Crystal record: USn (P63/mmc)

This crystal was modelled from UPb (P4/mmm) by replacing Pb by Sn, then relaxing it anew from the NiAs type structure.

Structure relaxed by PBEsol in our DFT code. Relaxed separately: the hybrid HSE06 (our DFT code).

Computing times, on virtual CPUs of a shared AMD EPYC server
Method | k-points | One run
PBEsol (our DFT code) | 11×11×6 | 74 s on 1 CPU
r2SCAN (VASP) | 11×11×6 | not given
HSE06 (our DFT code) | 9×9×5 | 3.6 min on 16 CPUs
One run is the wall time to compute the 4-atom cell from scratch, at fixed geometry with those k-points, plus any analysis of its bands, orbitals and charges, which differs between methods.

The cell's proportions changed by 36% as it relaxed. A machine-learned potential finds that this structure, once disturbed, distorts and gains at least 358 meV per atom. PBEsol: This metal's phonons change too much with the k-mesh or smearing to give. In compounds of U, Np and Pu the orbital moment opposes the spin and is usually the larger, so a spin moment doesn't compare with a measured moment. Several 5f metals to which DFT gives moments, such as δ-Pu and UAl2, really have no magnetic order. Spin-orbit coupling is strong in a 5f shell, and a method leaves it out unless its name or settings say otherwise. Spin-orbit coupling splits 5f bands by about 1 eV, so the gaps, masses and densities of states of a method without it are rough. PBEsol: Without a Hubbard U, the 5f levels lie too near the Fermi level, and PBEsol's volumes for magnetic 5f compounds are typically 4 to 5% below the measured ones. HSE06: A partly filled 5f shell can settle in one of several states, which need not be the lowest, nor the same in every cell. HSE06 tends to make a metal's bands too wide and its moments too large, so a GGA is often nearer to measurement. The density of states is a broadened average over interpolated bands, and can be 20% or more from the value at the Fermi level itself. Bulk USn (NiAs type) was computed with parallel spins. At its relaxed geometry under PBEsol, the lower of two antiparallel starts ends within 15 meV per magnetic atom, so the true order is left open.

The crystal is hexagonal (P63/mmc). Its primitive cell in POSCAR format:
USn
1.0
4.7719 0 0
-2.3859 4.1326 0
0 0 5.6126
U Sn
2 2
Direct
0 0 0
0 0 0.5
0.3333 0.6667 0.25
0.6667 0.3333 0.75

At 0 K, the machine-learned potential MACE-MPA-0 finds no imaginary vibration in a supercell of 32 atoms. In PBEsol another structure, of space group R-3m, lies 417 meV/atom lower.

Property | Method and value
Formation energy (eV/atom) | PBEsol gives 0.513, HSE06 gives −0.020
Spin moment per atom (μB) | PBEsol gives 1.40, HSE06 gives 1.59
Volume per atom (Å³) | PBEsol gives 27.67, HSE06 gives 29.63
Density of states at E_F (states/eV per atom) | PBEsol gives 2.35, HSE06 gives 0.50

It has no band gap in PBEsol, and the states at the Fermi level are mainly U f. It has none in HSE06 either. OFR2 in the program VASP has no result, as it failed a test of convergence.